Relaxed structures: HgHI

Sheets with different numbers of (001) layers were taken from layered HgHI, stacked as in the bulk. Indices refer to the conventional cell of the ordered crystal (P1). Each sheet stands free in vacuum, and its atoms and in-plane lattice relaxed.

HgHI (P1), relaxed in HSE06+D3 (VASP):
6
Lattice="4.3457 0.002 -0.0205 2.1726 3.7633 -0.0186 0.0453 0.0116 11.2637" pbc="T T T"
Hg 0.023 0.031 0.007
Hg 6.479 3.747 2.603
I 2.164 1.256 4.252
H 0.338 0.155 6.793
H 6.233 3.657 7.071
I 2.205 1.273 9.635

HgHI (P1), relaxed in rev-vdW-DF2 (VASP):
6
Lattice="4.3305 0.0014 -0.0136 2.1645 3.7497 -0.0113 0.0635 0.0233 11.358" pbc="T T T"
Hg 4.336 0.02 -0.011
Hg 6.475 3.747 2.641
I 2.159 1.253 4.335
H 0.35 0.16 6.841
H 6.224 3.654 7.158
I 2.216 1.28 9.675

HgHI (P1), relaxed in r2SCAN+D3(BJ) (VASP):
6
Lattice="4.3086 0.0013 -0.0199 2.1534 3.7311 -0.0176 0.0462 0.0133 11.2252" pbc="T T T"
Hg 0.017 0.027 0.002
Hg 6.43 3.717 2.598
I 2.147 1.245 4.291
H 0.33 0.152 6.758
H 6.184 3.63 7.065
I 2.187 1.263 9.546

A sheet of HgHI (P1), 1 layer, relaxed in HSE06+D3 (VASP):
6
Lattice="4.3312 -0.0029 0 -2.1672 3.7529 0 0 0 21.8813" pbc="T T F"
H 0.259 0.222 6.329
H 1.918 3.571 6.702
I 0.037 2.538 9.502
Hg 0.076 0.05 11.139
Hg 4.3 0.014 13.774
I 0.004 2.529 15.413

A sheet of HgHI (P1), 1 layer, relaxed in rev-vdW-DF2 (VASP):
6
Lattice="4.3126 -0.0028 0 -2.1578 3.7382 0 0 0 21.8813" pbc="T T F"
H 0.254 0.204 6.169
H 1.908 3.563 6.586
I 0.034 2.529 9.504
Hg 0.048 0.041 11.194
Hg -0.001 0.031 13.858
I 0.01 2.524 15.549

A sheet of HgHI (P1), 1 layer, relaxed in r2SCAN+D3(BJ) (VASP):
6
Lattice="4.2921 -0.0037 0 -2.1484 3.7197 0 0 0 21.8813" pbc="T T F"
H 0.239 0.226 6.24
H 1.896 3.522 6.612
I 0.038 2.517 9.501
Hg 0.064 0.046 11.184
Hg -0.009 0.025 13.818
I 0.012 2.511 15.504

A sheet of HgHI (P1), 1 layer, relaxed in LDA (SIESTA):
6
Lattice="4.1328 -0.0146 0 -2.0781 3.5943 0 0 0 21.8813" pbc="T T F"
H 0.351 0.224 6.561
H 1.918 3.474 7.116
I 0.188 2.499 9.33
Hg 0.341 0.172 11.055
Hg 1.663 3.435 13.535
I -0.273 2.304 15.262

A sheet of HgHI (P1), 2 layers, relaxed in HSE06+D3 (VASP):
12
Lattice="4.3542 0.0028 0 -2.1738 3.7461 0 0 0 33.255" pbc="T T F"
H 0.303 0.178 6.194
H 1.995 3.686 6.703
I 0.081 2.554 9.46
Hg 0.237 0.088 11.109
Hg 1.967 3.734 13.705
I -0.053 2.523 15.35
H 0.216 0.192 17.913
H 1.871 3.589 18.309
I -0.001 2.534 20.861
Hg 2.003 3.748 22.51
Hg 0.319 0.089 25.098
I 0.148 2.559 26.75

A sheet of HgHI (P1), 2 layers, relaxed in rev-vdW-DF2 (VASP):
12
Lattice="4.3197 -0.0006 0 -2.1594 3.742 0 0 0 33.255" pbc="T T F"
H 0.242 0.201 6.063
H 1.915 3.582 6.508
I 0.065 2.541 9.391
Hg 0.089 0.049 11.077
Hg -0.002 0.038 13.739
I 0.026 2.535 15.425
H 0.268 0.261 18.002
H 1.89 3.553 18.278
I 0.031 2.543 20.852
Hg 0.008 0.048 22.538
Hg 0.082 0.05 25.201
I 0.061 2.544 26.887

A sheet of HgHI (P1), 2 layers, relaxed in r2SCAN+D3(BJ) (VASP):
12
Lattice="4.3171 0.0035 0 -2.1546 3.7144 0 0 0 33.255" pbc="T T F"
H 0.274 0.178 6.134
H 1.976 3.646 6.661
I 0.109 2.544 9.462
Hg 0.278 0.105 11.157
Hg 1.906 3.68 13.731
I -0.076 2.495 15.426
H 0.2 0.196 17.903
H 1.863 3.567 18.33
I -0.016 2.52 20.808
Hg 4.113 0.021 22.503
Hg 0.36 0.062 25.075
I 0.18 2.534 26.772
